Relaxed structures: La2Zr2O5Te2

One point defect at a time was put into La2Zr2O5Te2: O vacancy (2-fold site); O vacancy (4-fold site); La-on-Zr antisite. The perfect cell has 33 atoms. Its lattice was held, and the atoms relaxed.

La2Zr2O5Te2 (I4/mmm), relaxed in r2SCAN:
{"group": "I4/mmm", "cell": {"a": 4.111, "c": 27.551}, "sites": [["La", "4e", 0, 0, 0.3534], ["O", "2a", 0, 0, 0], ["O", "8g", 0, 0.5, 0.0889], ["Te", "4e", 0, 0, 0.1965], ["Zr", "4e", 0, 0, 0.0707]]}

La2Zr2O5Te2 (I4/mmm), relaxed in PBEsol:
{"group": "I4/mmm", "cell": {"a": 4.101, "c": 25.993}, "sites": [["La", "4e", 0, 0, 0.3463], ["O", "2a", 0, 0, 0], ["O", "8g", 0, 0.5, 0.0936], ["Te", "4e", 0, 0, 0.2043], ["Zr", "4e", 0, 0, 0.0748]]}

La2Zr2O5Te2 (I4/mmm), relaxed in r2SCAN+D3(BJ)-ATM:
{"group": "I4/mmm", "cell": {"a": 4.109, "c": 26.888}, "sites": [["La", "4e", 0, 0, 0.3501], ["O", "2a", 0, 0, 0], ["O", "8g", 0, 0.5, 0.0908], ["Te", "4e", 0, 0, 0.2], ["Zr", "4e", 0, 0, 0.0723]]}

A neutral O vacancy (2-fold site) in La2Zr2O5Te2 (I4/mmm), 33-atom cell, relaxed in r2SCAN:
{"group": "Fmmm", "cell": {"a": 5.814, "b": 17.442, "c": 27.551}, "sites": [["La", "8i", 0, 0, 0.3556], ["La", "16m", 0, 0.165, 0.1448], ["O", "8h", 0, 0.1714, 0.5], ["O", "16j", 0.25, 0.25, 0.0883], ["O", "32p", 0.2472, 0.0823, 0.0857], ["Te", "8i", 0, 0, 0.1967], ["Te", "16m", 0, 0.1666, 0.3057], ["Zr", "8i", 0, 0, 0.066], ["Zr", "16m", 0, 0.1671, 0.4298]]}

A neutral O vacancy (2-fold site) in La2Zr2O5Te2 (I4/mmm), 33-atom cell, relaxed in PBEsol:
{"group": "Fmmm", "cell": {"a": 5.799, "b": 17.398, "c": 25.993}, "sites": [["La", "8i", 0, 0, 0.348], ["La", "16m", 0, 0.1651, 0.1519], ["O", "8h", 0, 0.1723, 0.5], ["O", "16j", 0.25, 0.25, 0.0931], ["O", "32p", 0.247, 0.0823, 0.0904], ["Te", "8i", 0, 0, 0.2053], ["Te", "16m", 0, 0.1669, 0.2975], ["Zr", "8i", 0, 0, 0.0703], ["Zr", "16m", 0, 0.167, 0.4258]]}

A neutral O vacancy (2-fold site) in La2Zr2O5Te2 (I4/mmm), 33-atom cell, relaxed in r2SCAN+D3(BJ)-ATM:
{"group": "Fmmm", "cell": {"a": 5.811, "b": 17.434, "c": 26.888}, "sites": [["La", "8i", 0, 0, 0.3524], ["La", "16m", 0, 0.165, 0.148], ["O", "8h", 0, 0.1721, 0.5], ["O", "16j", 0.25, 0.25, 0.0903], ["O", "32p", 0.2472, 0.0823, 0.0874], ["Te", "8i", 0, 0, 0.2003], ["Te", "16m", 0, 0.1667, 0.302], ["Zr", "8i", 0, 0, 0.0673], ["Zr", "16m", 0, 0.1671, 0.4283]]}

A neutral O vacancy (4-fold site) in La2Zr2O5Te2 (I4/mmm), 33-atom cell, relaxed in r2SCAN:
32
Lattice="4.1112 4.1112 0 8.2223 -4.1112 0 2.0556 2.0556 -13.7754" pbc="T T T"
O 10.278 2.056 -13.773
Zr 10.278 -1.99 -11.841
Zr 6.167 1.99 -11.841
Zr 10.278 2.056 -11.822
O 4.111 2.056 -11.36
O 6.194 -0.015 -11.303
O 10.251 0.015 -11.303
O 12.341 2.027 -11.339
O 8.215 2.084 -11.339
La 8.222 0 -9.705
La 12.322 0.001 -9.715
La 8.234 4.111 -9.715
Te 2.055 2.032 -8.396
Te 6.167 2.079 -8.396
Te 10.278 2.056 -8.343
Te 4.113 0 -5.426
Te 8.222 0 -5.424
Te 12.332 0 -5.426
La 6.167 -2.056 -4.041
La 10.275 -2.057 -4.049
La 6.169 2.057 -4.049
O 2.056 0 -2.457
O 6.169 0.002 -2.456
O 10.276 -0.002 -2.456
O 4.111 2.056 -2.477
O 8.22 -2.059 -2.445
O 8.225 2.059 -2.445
Zr 4.112 0.009 -1.954
Zr 4.111 4.102 -1.954
Zr 8.222 0 -1.946
O 4.118 0.063 -0.008
O 4.105 4.048 -0.008

A neutral O vacancy (4-fold site) in La2Zr2O5Te2 (I4/mmm), 33-atom cell, relaxed in PBEsol:
32
Lattice="4.1008 4.1008 0 8.2015 -4.1008 0 2.0504 2.0504 -12.9967" pbc="T T T"
O 10.252 2.05 -12.989
Zr 10.252 -1.981 -11.062
Zr 6.151 1.981 -11.062
Zr 10.252 2.05 -11.04
O 12.311 2.013 -10.573
O 4.101 2.05 -10.592
O 8.193 2.087 -10.573
O 6.183 -0.012 -10.542
O 10.22 0.012 -10.542
La 8.202 0 -8.972
La 12.287 -0.002 -8.975
La 8.217 4.103 -8.975
Te 2.048 2.023 -7.719
Te 6.153 2.078 -7.719
Te 10.252 2.05 -7.671
Te 4.104 0.003 -5.317
Te 8.202 0 -5.317
Te 4.097 4.098 -5.317
La 6.151 -2.05 -3.989
La 10.248 -2.052 -3.997
La 6.155 2.052 -3.997
O 4.101 2.05 -2.46
O 8.199 -2.054 -2.424
O 2.05 0 -2.437
O 6.154 0.003 -2.436
O 10.249 -0.003 -2.436
O 8.204 2.054 -2.424
Zr 4.101 0.011 -1.944
Zr 8.202 0 -1.935
Zr 4.1 4.09 -1.944
O 4.105 0.081 -0.003
O 4.096 4.02 -0.003

A neutral O vacancy (4-fold site) in La2Zr2O5Te2 (I4/mmm), 33-atom cell, relaxed in r2SCAN+D3(BJ)-ATM:
32
Lattice="4.1091 4.1091 0 8.2183 -4.1091 0 2.0546 2.0546 -13.4441" pbc="T T T"
O 10.273 2.055 -13.44
Zr 10.272 -1.992 -11.51
Zr 6.164 1.992 -11.51
Zr 10.273 2.055 -11.492
O 6.192 -0.013 -10.98
O 10.245 0.013 -10.98
O 12.334 2.024 -11.013
O 4.109 2.055 -11.034
O 8.211 2.085 -11.013
La 8.218 0 -9.384
La 12.316 0 -9.392
La 8.23 4.11 -9.392
Te 2.053 2.03 -8.098
Te 6.165 2.079 -8.098
Te 10.273 2.055 -8.05
Te 4.112 0.001 -5.389
Te 8.218 0 -5.388
Te 4.107 4.108 -5.389
La 6.164 -2.055 -4.029
La 10.27 -2.056 -4.036
La 6.167 2.056 -4.036
O 4.109 2.055 -2.47
O 8.215 -2.058 -2.436
O 2.055 0 -2.448
O 6.166 0.002 -2.448
O 10.271 -0.002 -2.448
O 8.221 2.058 -2.436
Zr 4.11 0.009 -1.948
Zr 8.218 0 -1.94
Zr 4.108 4.1 -1.948
O 4.117 0.071 -0.005
O 4.102 4.038 -0.005

A neutral La-on-Zr antisite in La2Zr2O5Te2 (I4/mmm), 33-atom cell, relaxed in r2SCAN:
{"group": "Fmm2", "cell": {"a": 5.814, "b": 17.442, "c": 27.551}, "sites": [["La", "4a", 0, 0, 0.0663], ["La", "4a", 0, 0, 0.3481], ["La", "4a", 0, 0, 0.6506], ["La", "8c", 0, 0.167, 0.151], ["La", "8c", 0, 0.1683, 0.8498], ["O", "4a", 0, 0, 0.9873], ["O", "8b", 0.25, 0.25, 0.0936], ["O", "8b", 0.25, 0.25, 0.4089], ["O", "8c", 0, 0.1635, 0.4997], ["O", "16e", 0.2344, 0.0906, 0.5972], ["O", "16e", 0.2454, 0.0851, 0.405], ["Te", "4a", 0, 0, 0.2042], ["Te", "4a", 0, 0, 0.7987], ["Te", "8c", 0, 0.1673, 0.2984], ["Te", "8c", 0, 0.1677, 0.7061], ["Zr", "4a", 0, 0, 0.9201], ["Zr", "8c", 0, 0.1661, 0.4284], ["Zr", "8c", 0, 0.1686, 0.5721]]}

A neutral La-on-Zr antisite in La2Zr2O5Te2 (I4/mmm), 33-atom cell, relaxed in PBEsol:
{"group": "Fmm2", "cell": {"a": 5.799, "b": 17.398, "c": 25.993}, "sites": [["La", "4a", 0, 0, 0.3436], ["La", "4a", 0, 0, 0.6574], ["La", "4a", 0, 0, 0.93], ["La", "8c", 0, 0.1671, 0.8432], ["La", "8c", 0, 0.1682, 0.1557], ["O", "4a", 0, 0, 0.0128], ["O", "8b", 0.25, 0.25, 0.0951], ["O", "8b", 0.25, 0.25, 0.4022], ["O", "8c", 0, 0.1636, 0.5003], ["O", "16e", 0.235, 0.0904, 0.3985], ["O", "16e", 0.2457, 0.085, 0.599], ["Te", "4a", 0, 0, 0.2085], ["Te", "4a", 0, 0, 0.7898], ["Te", "8c", 0, 0.1671, 0.7077], ["Te", "8c", 0, 0.1674, 0.2882], ["Zr", "4a", 0, 0, 0.0839], ["Zr", "8c", 0, 0.1662, 0.5754], ["Zr", "8c", 0, 0.1686, 0.4242]]}

A neutral La-on-Zr antisite in La2Zr2O5Te2 (I4/mmm), 33-atom cell, relaxed in r2SCAN+D3(BJ)-ATM:
{"group": "Fmm2", "cell": {"a": 5.811, "b": 17.434, "c": 26.888}, "sites": [["La", "4a", 0, 0, 0.3464], ["La", "4a", 0, 0, 0.6548], ["La", "4a", 0, 0, 0.9322], ["La", "8c", 0, 0.167, 0.846], ["La", "8c", 0, 0.1682, 0.1532], ["O", "4a", 0, 0, 0.0128], ["O", "8b", 0.25, 0.25, 0.0928], ["O", "8b", 0.25, 0.25, 0.4046], ["O", "8c", 0, 0.1634, 0.5003], ["O", "16e", 0.2344, 0.0906, 0.4009], ["O", "16e", 0.2455, 0.0851, 0.5968], ["Te", "4a", 0, 0, 0.2044], ["Te", "4a", 0, 0, 0.7929], ["Te", "8c", 0, 0.1672, 0.7044], ["Te", "8c", 0, 0.1676, 0.2912], ["Zr", "4a", 0, 0, 0.0816], ["Zr", "8c", 0, 0.1661, 0.5731], ["Zr", "8c", 0, 0.1686, 0.4264]]}
